Nb4VCr2N7 (C2/m)

The starting structure is that of NbN (Fm-3m), with 1/7 of the Nb replaced by V and 2/7 of the Nb replaced by Cr in one ordered arrangement.

Structure relaxed by PBEsol in a DFT program. Also run on that structure: r2SCAN. Relaxed separately: the machine-learned potential MACE-MPA-0.

Computing times, on virtual CPUs of a shared Intel Xeon (Granite Rapids) server
Method | k-points | One run
PBEsol | 8×8×5 | 1.8 min on 8 CPUs
r2SCAN | 8×8×5 | 2.4 min on 6 CPUs
MACE-MPA-0 | n/a | under 1 s on 1 CPU
One run is the wall time to compute the 14-atom cell from scratch, at fixed geometry with those k-points, plus any analysis of its bands, orbitals and charges, which differs between methods.

A machine-learned potential finds that this structure, once disturbed, distorts and gains at least 9 meV per atom. The density of states is a broadened average over interpolated bands, and can be 20% or more from the value at the Fermi level itself. Bulk Nb4VCr2N7 was computed with parallel spins. At its relaxed geometry under PBEsol, the lower of two antiparallel starts ends within 15 meV per magnetic atom, so the true order is left open.

data_Nb4VCr2N7
_symmetry_space_group_name_H-M 'C2/m'
_symmetry_Int_Tables_number 12
_cell_length_a 9.525
_cell_length_b 4.259
_cell_length_c 6.784
_cell_angle_alpha 90
_cell_angle_beta 98.32
_cell_angle_gamma 90
loop_
_atom_site_label
_atom_site_fract_x
_atom_site_fract_y
_atom_site_fract_z
N1 0.1354 0 0.4502
N2 0.4256 0 0.2762
N3 0.7207 0 0.1405
N4 0 0 0
V1 0 0.5 0
Cr1 0.0571 0 0.7213
Nb1 0.3638 0 0.579
Nb2 0.2072 0 0.1504

At 0 K, MACE-MPA-0 finds it unstable, with imaginary vibration at the zone centre (down to 78i cm⁻¹).

Property | Method and value
Formation energy (eV/atom) | MACE-MPA-0 gives −0.786
Spin moment per atom (μB) | r2SCAN gives 0.46
Volume per atom (Å³) | MACE-MPA-0 gives 10.19
Density of states within 0.4 eV of E_F (states/eV per atom) | r2SCAN gives 0.38

The hybrid HSE06 in a DFT program has no result, as its electronic state failed the program's own checks.